Relaxed structures: Cd5S2SeTe2

In Cd5S2SeTe2, every Cd atom was replaced by Mg or Zn. Each began in the structure of Cd5S2SeTe2, and the atoms and the lattice relaxed within its symmetry.

Cd5S2SeTe2 (Cm), relaxed in HSE06 (VASP):
{"group": "Cm", "cell": {"a": 14.56, "b": 4.393, "c": 10.757, "beta": 119.8}, "sites": [["Cd", "2a", 0.0833, 0.5, 0.3878], ["Cd", "2a", 0.2207, 0, 0.8292], ["Cd", "2a", 0.2983, 0.5, 0.1988], ["Cd", "2a", 0.4006, 0, 0.5746], ["Cd", "2a", 0.4963, 0.5, 0.0079], ["S", "2a", 0.3072, 0.5, 0.9656], ["S", "2a", 0.3901, 0, 0.3309], ["Se", "2a", 0.0989, 0.5, 0.1508], ["Te", "2a", 0.0053, 0, 0.7516], ["Te", "2a", 0.1993, 0, 0.5527]]}

Cd5S2SeTe2 (Cm), relaxed in PBEsol (VASP):
{"group": "Cm", "cell": {"a": 14.413, "b": 4.352, "c": 10.646, "beta": 119.88}, "sites": [["Cd", "2a", 0.083, 0.5, 0.3881], ["Cd", "2a", 0.2214, 0, 0.8301], ["Cd", "2a", 0.2983, 0.5, 0.199], ["Cd", "2a", 0.4006, 0, 0.5739], ["Cd", "2a", 0.4961, 0.5, 0.0075], ["S", "2a", 0.3071, 0.5, 0.9658], ["S", "2a", 0.3897, 0, 0.33], ["Se", "2a", 0.0989, 0.5, 0.151], ["Te", "2a", 0.0054, 0, 0.7515], ["Te", "2a", 0.1996, 0, 0.5532]]}

Cd5S2SeTe2 (Cm), relaxed in r2SCAN (VASP):
{"group": "Cm", "cell": {"a": 14.551, "b": 4.395, "c": 10.742, "beta": 120.01}, "sites": [["Cd", "2a", 0.0827, 0.5, 0.3877], ["Cd", "2a", 0.2217, 0, 0.8302], ["Cd", "2a", 0.2979, 0.5, 0.1989], ["Cd", "2a", 0.4005, 0, 0.5741], ["Cd", "2a", 0.4963, 0.5, 0.0077], ["S", "2a", 0.3075, 0.5, 0.9662], ["S", "2a", 0.3895, 0, 0.3299], ["Se", "2a", 0.0988, 0.5, 0.1509], ["Te", "2a", 0.0057, 0, 0.7517], ["Te", "2a", 0.1993, 0, 0.5528]]}

Cd5S2SeTe2 (Cm), relaxed in BLYP+D3(BJ) (SIESTA):
{"group": "Cm", "cell": {"a": 14.467, "b": 4.364, "c": 10.661, "beta": 120.45}, "sites": [["Cd", "2a", 0.004, 0, 0.9912], ["Cd", "2a", 0.0986, 0.5, 0.4279], ["Cd", "2a", 0.2032, 0, 0.8023], ["Cd", "2a", 0.2771, 0.5, 0.1689], ["Cd", "2a", 0.4185, 0, 0.6119], ["S", "2a", 0.112, 0.5, 0.673], ["S", "2a", 0.1927, 0, 0.0338], ["Se", "2a", 0.401, 0, 0.8478], ["Te", "2a", 0.2994, 0.5, 0.4463], ["Te", "2a", 0.4935, 0.5, 0.2469]]}

Mg5S2SeTe2 (Cm), relaxed in HSE06 (VASP):
{"group": "Cm", "cell": {"a": 14.131, "b": 4.269, "c": 10.464, "beta": 120.01}, "sites": [["Mg", "2a", 0.0037, 0, 0.9888], ["Mg", "2a", 0.0997, 0.5, 0.4294], ["Mg", "2a", 0.2011, 0, 0.8018], ["Mg", "2a", 0.2754, 0.5, 0.1653], ["Mg", "2a", 0.4203, 0, 0.6173], ["S", "2a", 0.1117, 0.5, 0.672], ["S", "2a", 0.1912, 0, 0.0313], ["Se", "2a", 0.401, 0, 0.8495], ["Te", "2a", 0.3019, 0.5, 0.4476], ["Te", "2a", 0.494, 0.5, 0.247]]}

Mg5S2SeTe2 (Cm), relaxed in PBEsol (VASP):
{"group": "Cm", "cell": {"a": 14.103, "b": 4.264, "c": 10.443, "beta": 120.17}, "sites": [["Mg", "2a", 0.0794, 0.5, 0.3827], ["Mg", "2a", 0.2254, 0, 0.8358], ["Mg", "2a", 0.2987, 0.5, 0.1982], ["Mg", "2a", 0.4003, 0, 0.5698], ["Mg", "2a", 0.4963, 0.5, 0.0112], ["S", "2a", 0.3088, 0.5, 0.969], ["S", "2a", 0.3876, 0, 0.3267], ["Se", "2a", 0.0991, 0.5, 0.1507], ["Te", "2a", 0.0062, 0, 0.753], ["Te", "2a", 0.1983, 0, 0.5531]]}

Mg5S2SeTe2 (Cm), relaxed in r2SCAN (VASP):
{"group": "Cm", "cell": {"a": 14.133, "b": 4.271, "c": 10.462, "beta": 120.11}, "sites": [["Mg", "2a", 0.0794, 0.5, 0.3823], ["Mg", "2a", 0.225, 0, 0.8351], ["Mg", "2a", 0.2987, 0.5, 0.1982], ["Mg", "2a", 0.4001, 0, 0.5705], ["Mg", "2a", 0.4966, 0.5, 0.0114], ["S", "2a", 0.3091, 0.5, 0.969], ["S", "2a", 0.388, 0, 0.3277], ["Se", "2a", 0.099, 0.5, 0.1505], ["Te", "2a", 0.0062, 0, 0.7531], ["Te", "2a", 0.1979, 0, 0.5523]]}

Mg5S2SeTe2 (Cm), relaxed in BLYP+D3(BJ) (SIESTA):
{"group": "Cm", "cell": {"a": 14.008, "b": 4.25, "c": 10.362, "beta": 120.31}, "sites": [["Mg", "2a", 0.0804, 0.5, 0.3842], ["Mg", "2a", 0.225, 0, 0.8339], ["Mg", "2a", 0.2977, 0.5, 0.1984], ["Mg", "2a", 0.4012, 0, 0.5717], ["Mg", "2a", 0.4964, 0.5, 0.0106], ["S", "2a", 0.3082, 0.5, 0.9681], ["S", "2a", 0.3875, 0, 0.3268], ["Se", "2a", 0.0986, 0.5, 0.1505], ["Te", "2a", 0.0064, 0, 0.7534], ["Te", "2a", 0.1986, 0, 0.5525]]}

Zn5S2SeTe2 (Cm), relaxed in HSE06 (VASP):
{"group": "Cm", "cell": {"a": 13.517, "b": 4.085, "c": 9.993, "beta": 119.77}, "sites": [["S", "2a", 0.3074, 0.5, 0.9665], ["S", "2a", 0.3905, 0, 0.3309], ["Se", "2a", 0.099, 0.5, 0.1508], ["Te", "2a", 0.0048, 0, 0.7514], ["Te", "2a", 0.199, 0, 0.5521], ["Zn", "2a", 0.0821, 0.5, 0.3866], ["Zn", "2a", 0.2214, 0, 0.8309], ["Zn", "2a", 0.2996, 0.5, 0.1989], ["Zn", "2a", 0.4008, 0, 0.5724], ["Zn", "2a", 0.4954, 0.5, 0.0095]]}

Zn5S2SeTe2 (Cm), relaxed in PBEsol (VASP):
{"group": "Cm", "cell": {"a": 13.355, "b": 4.037, "c": 9.872, "beta": 119.81}, "sites": [["S", "2a", 0.3074, 0.5, 0.9667], ["S", "2a", 0.3901, 0, 0.3299], ["Se", "2a", 0.0992, 0.5, 0.1511], ["Te", "2a", 0.0048, 0, 0.7511], ["Te", "2a", 0.1993, 0, 0.5528], ["Zn", "2a", 0.0817, 0.5, 0.3868], ["Zn", "2a", 0.2221, 0, 0.832], ["Zn", "2a", 0.2998, 0.5, 0.199], ["Zn", "2a", 0.4006, 0, 0.5712], ["Zn", "2a", 0.4951, 0.5, 0.0093]]}

Zn5S2SeTe2 (Cm), relaxed in r2SCAN (VASP):
{"group": "Cm", "cell": {"a": 13.442, "b": 4.064, "c": 9.931, "beta": 119.88}, "sites": [["S", "2a", 0.1101, 0.5, 0.6699], ["S", "2a", 0.1923, 0, 0.0333], ["Se", "2a", 0.401, 0, 0.8487], ["Te", "2a", 0.3009, 0.5, 0.448], ["Te", "2a", 0.495, 0.5, 0.2485], ["Zn", "2a", 0.0045, 0, 0.9902], ["Zn", "2a", 0.0991, 0.5, 0.428], ["Zn", "2a", 0.2007, 0, 0.8016], ["Zn", "2a", 0.278, 0.5, 0.1688], ["Zn", "2a", 0.4185, 0, 0.6129]]}

Zn5S2SeTe2 (Cm), relaxed in BLYP+D3(BJ) (SIESTA):
{"group": "Cm", "cell": {"a": 13.394, "b": 4.047, "c": 9.868, "beta": 120.23}, "sites": [["S", "2a", 0.3076, 0.5, 0.967], ["S", "2a", 0.3886, 0, 0.3277], ["Se", "2a", 0.0997, 0.5, 0.1515], ["Te", "2a", 0.0059, 0, 0.7526], ["Te", "2a", 0.1996, 0, 0.5528], ["Zn", "2a", 0.0798, 0.5, 0.3858], ["Zn", "2a", 0.2239, 0, 0.8335], ["Zn", "2a", 0.2992, 0.5, 0.1988], ["Zn", "2a", 0.401, 0, 0.57], ["Zn", "2a", 0.4947, 0.5, 0.0103]]}
